PtNiCu2Al6 (P3m1)

The starting structure is that of Cu2Al3 (P-3m1), with 1/4 of the Cu replaced by Pt and 1/4 of the Cu replaced by Ni in one ordered arrangement.

VASP relaxed the cell in r2SCAN, with PBE PAW potentials (Al, Ni, Cu, Pt), a 500 eV cutoff, Gaussian smearing of 0.1 eV. A copy was also relaxed with PBEsol (GPAW) and the machine-learned potential PET-OMat-S.

Computing times, on virtual CPUs of a shared Intel Xeon server
Method | k-points | One run
r2SCAN (VASP) | 9×9×4 | not given
r2SCAN (GPAW) | 9×9×4 | 2.5 min on 8 CPUs
PBEsol (GPAW) | 9×9×4 | 1.9 min on 4 CPUs
TM (VASP) | 9×9×4 | not given
revTPSS (VASP) | 9×9×4 | not given
HSE06 (VASP) | 8×8×4 | not given
PET-OMat-S | n/a | under 1 s on 1 CPU
One run is the wall time to compute the 10-atom cell from scratch, at fixed geometry with those k-points, plus any analysis of its bands, orbitals and charges, which differs between methods. HSE06 (VASP) takes its exact exchange from every second k-point along each axis.

The properties listed below are for a state with no moment on Ni. The density of states is a broadened average over interpolated bands, and can be 20% or more from the value at the Fermi level itself. The k-mesh alone can make changes of about 3% in the density of states, so its trend here is hardly resolved.

The crystal is trigonal (P3m1). Its primitive cell in extended XYZ format, in Å:
10
Lattice="-2.068 -3.5819 0 4.136 0 0 0 0 9.9183" pbc="T T T"
Al 2.068 -1.194 0.161
Al 0 -2.388 1.701
Al 0 0 3.093
Al 2.068 -1.194 4.995
Al 0 -2.388 6.739
Al 0 0 8.221
Ni 0 0 0.705
Cu 0 -2.388 4.134
Cu 0 -2.388 9.184
Pt 0 0 5.698

Property | r2SCAN | PBEsol | PET-OMat-S
Formation energy (eV/atom) | −0.561 | −0.509 | −0.515
Volume per atom (Å³) | 14.69 | 14.73 | 15.00
Bulk modulus (GPa) | n/a | n/a | 119
Density of states at E_F (states/eV per atom) | 0.18 | 0.20 | n/a

It has no band gap in r2SCAN. It has none in HSE06 either. The force field EAM disagrees on the bulk modulus, giving 85 GPa.

At 0 K, PET-OMat-S finds no imaginary vibration in a supercell of 40 atoms.